Relaxed structures: HgSe

In HgSe, one Hg atom in 16 was replaced by Al, In or Au. All runs used one cell of 32 atoms, in which the atoms and the lattice relaxed.

HgSe (F-43m), relaxed in N12 (VASP):
{"group": "F-43m", "cell": {"a": 6.185}, "sites": [["Hg", "4a", 0, 0, 0], ["Se", "4c", 0.25, 0.25, 0.25]]}

HgSe (F-43m), relaxed in r2SCAN+rVV10 (our DFT code):
{"group": "F-43m", "cell": {"a": 6.145}, "sites": [["Hg", "4a", 0, 0, 0], ["Se", "4c", 0.25, 0.25, 0.25]]}

HgSe (F-43m), relaxed in rev-vdW-DF2 (CP2K):
{"group": "F-43m", "cell": {"a": 6.261}, "sites": [["Hg", "4a", 0, 0, 0], ["Se", "4c", 0.25, 0.25, 0.25]]}

Al substituting for Hg in HgSe (F-43m), 1 in 16, relaxed in r2SCAN (our DFT code):
{"group": "I-43m", "cell": {"a": 12.343}, "sites": [["Al", "2a", 0, 0, 0], ["Hg", "6b", 0, 0, 0.5], ["Hg", "24g", 0.0039, 0.248, 0.248], ["Se", "8c", 0.1139, 0.1139, 0.8861], ["Se", "24g", 0.1228, 0.3732, 0.6268]]}

Al substituting for Hg in HgSe (F-43m), 1 in 16, relaxed in PBEsol (our DFT code):
{"group": "I-43m", "cell": {"a": 12.243}, "sites": [["Al", "2a", 0, 0, 0], ["Hg", "6b", 0, 0, 0.5], ["Hg", "24g", 0.0039, 0.248, 0.248], ["Se", "8c", 0.1151, 0.1151, 0.8849], ["Se", "24g", 0.1227, 0.3732, 0.6268]]}

Al substituting for Hg in HgSe (F-43m), 1 in 16, relaxed in N12 (VASP):
{"group": "I-43m", "cell": {"a": 12.342}, "sites": [["Al", "2a", 0, 0, 0], ["Hg", "6b", 0, 0, 0.5], ["Hg", "24g", 0.0046, 0.2477, 0.2477], ["Se", "8c", 0.1134, 0.1134, 0.8866], ["Se", "24g", 0.1225, 0.373, 0.627]]}

Al substituting for Hg in HgSe (F-43m), 1 in 16, relaxed in r2SCAN+rVV10 (our DFT code):
{"group": "I-43m", "cell": {"a": 12.266}, "sites": [["Al", "2a", 0, 0, 0], ["Hg", "6b", 0, 0, 0.5], ["Hg", "24g", 0.0032, 0.2481, 0.2481], ["Se", "8c", 0.1142, 0.1142, 0.8858], ["Se", "24g", 0.123, 0.3732, 0.6268]]}

Al substituting for Hg in HgSe (F-43m), 1 in 16, relaxed in HSE06 (our DFT code):
{"group": "I-43m", "cell": {"a": 12.352}, "sites": [["Al", "2a", 0, 0, 0], ["Hg", "6b", 0, 0, 0.5], ["Hg", "24g", 0.005, 0.2482, 0.2482], ["Se", "8c", 0.1142, 0.1142, 0.8858], ["Se", "24g", 0.1227, 0.3726, 0.6274]]}

Al substituting for Hg in HgSe (F-43m), 1 in 16, relaxed in rev-vdW-DF2 (CP2K):
{"group": "I-43m", "cell": {"a": 12.489}, "sites": [["Al", "2a", 0, 0, 0], ["Hg", "6b", 0, 0, 0.5], ["Hg", "24g", 0.0045, 0.2471, 0.2471], ["Se", "8c", 0.1136, 0.1136, 0.8864], ["Se", "24g", 0.1221, 0.3728, 0.6272]]}

In substituting for Hg in HgSe (F-43m), 1 in 16, relaxed in r2SCAN (our DFT code):
{"group": "I-43m", "cell": {"a": 12.403}, "sites": [["Hg", "6b", 0, 0, 0.5], ["Hg", "24g", 0.0032, 0.251, 0.251], ["In", "2a", 0, 0, 0], ["Se", "8c", 0.1226, 0.1226, 0.8774], ["Se", "24g", 0.1241, 0.3745, 0.6255]]}

In substituting for Hg in HgSe (F-43m), 1 in 16, relaxed in PBEsol (our DFT code):
{"group": "I-43m", "cell": {"a": 12.3}, "sites": [["Hg", "6b", 0, 0, 0.5], ["Hg", "24g", 0.0033, 0.2508, 0.2508], ["In", "2a", 0, 0, 0], ["Se", "8c", 0.1235, 0.1235, 0.8765], ["Se", "24g", 0.1239, 0.3745, 0.6255]]}

In substituting for Hg in HgSe (F-43m), 1 in 16, relaxed in N12 (VASP):
{"group": "I-43m", "cell": {"a": 12.403}, "sites": [["Hg", "6b", 0, 0, 0.5], ["Hg", "24g", 0.0035, 0.2507, 0.2507], ["In", "2a", 0, 0, 0], ["Se", "8c", 0.1222, 0.1222, 0.8778], ["Se", "24g", 0.1238, 0.3743, 0.6257]]}

In substituting for Hg in HgSe (F-43m), 1 in 16, relaxed in r2SCAN+rVV10 (our DFT code):
{"group": "I-43m", "cell": {"a": 12.325}, "sites": [["Hg", "6b", 0, 0, 0.5], ["Hg", "24g", 0.0029, 0.2511, 0.2511], ["In", "2a", 0, 0, 0], ["Se", "8c", 0.1228, 0.1228, 0.8772], ["Se", "24g", 0.1242, 0.3746, 0.6254]]}

In substituting for Hg in HgSe (F-43m), 1 in 16, relaxed in HSE06 (our DFT code):
{"group": "I-43m", "cell": {"a": 12.409}, "sites": [["Hg", "6b", 0, 0, 0.5], ["Hg", "24g", 0.0022, 0.2513, 0.2513], ["In", "2a", 0, 0, 0], ["Se", "8c", 0.1227, 0.1227, 0.8773], ["Se", "24g", 0.1248, 0.3748, 0.6252]]}

In substituting for Hg in HgSe (F-43m), 1 in 16, relaxed in rev-vdW-DF2 (CP2K):
{"group": "I-43m", "cell": {"a": 12.553}, "sites": [["Hg", "6b", 0, 0, 0.5], ["Hg", "24g", 0.0032, 0.2506, 0.2506], ["In", "2a", 0, 0, 0], ["Se", "8c", 0.1228, 0.1228, 0.8772], ["Se", "24g", 0.1238, 0.3744, 0.6256]]}

Au substituting for Hg in HgSe (F-43m), 1 in 16, relaxed in r2SCAN (our DFT code):
{"group": "I-43m", "cell": {"a": 12.321}, "sites": [["Au", "2a", 0, 0, 0], ["Hg", "6b", 0, 0, 0.5], ["Hg", "24g", 0.0036, 0.2486, 0.7514], ["Se", "8c", 0.1204, 0.1204, 0.8796], ["Se", "24g", 0.1249, 0.1249, 0.3738]]}

Au substituting for Hg in HgSe (F-43m), 1 in 16, relaxed in PBEsol (our DFT code):
{"group": "I-43m", "cell": {"a": 12.219}, "sites": [["Au", "2a", 0, 0, 0], ["Hg", "6b", 0, 0, 0.5], ["Hg", "24g", 0.0035, 0.2487, 0.7513], ["Se", "8c", 0.1202, 0.1202, 0.8798], ["Se", "24g", 0.1249, 0.1249, 0.3737]]}

Au substituting for Hg in HgSe (F-43m), 1 in 16, relaxed in N12 (VASP):
{"group": "I-43m", "cell": {"a": 12.323}, "sites": [["Au", "2a", 0, 0, 0], ["Hg", "6b", 0, 0, 0.5], ["Hg", "24g", 0.0031, 0.2485, 0.7515], ["Se", "8c", 0.1202, 0.1202, 0.8798], ["Se", "24g", 0.125, 0.125, 0.374]]}

Au substituting for Hg in HgSe (F-43m), 1 in 16, relaxed in r2SCAN+rVV10 (our DFT code):
{"group": "I-43m", "cell": {"a": 12.243}, "sites": [["Au", "2a", 0, 0, 0], ["Hg", "6b", 0, 0, 0.5], ["Hg", "24g", 0.0039, 0.2488, 0.7512], ["Se", "8c", 0.1204, 0.1204, 0.8796], ["Se", "24g", 0.1248, 0.1248, 0.3736]]}

Au substituting for Hg in HgSe (F-43m), 1 in 16, relaxed in HSE06 (our DFT code):
{"group": "I-43m", "cell": {"a": 12.315}, "sites": [["Au", "2a", 0, 0, 0], ["Hg", "6b", 0, 0, 0.5], ["Hg", "24g", 0.0028, 0.2484, 0.7516], ["Se", "8c", 0.1211, 0.1211, 0.8789], ["Se", "24g", 0.1251, 0.1251, 0.3742]]}

Au substituting for Hg in HgSe (F-43m), 1 in 16, relaxed in rev-vdW-DF2 (CP2K):
{"group": "I-43m", "cell": {"a": 12.472}, "sites": [["Au", "2a", 0, 0, 0], ["Hg", "6b", 0, 0, 0.5], ["Hg", "24g", 0.0039, 0.2487, 0.7513], ["Se", "8c", 0.1196, 0.1196, 0.8804], ["Se", "24g", 0.1249, 0.1249, 0.3735]]}
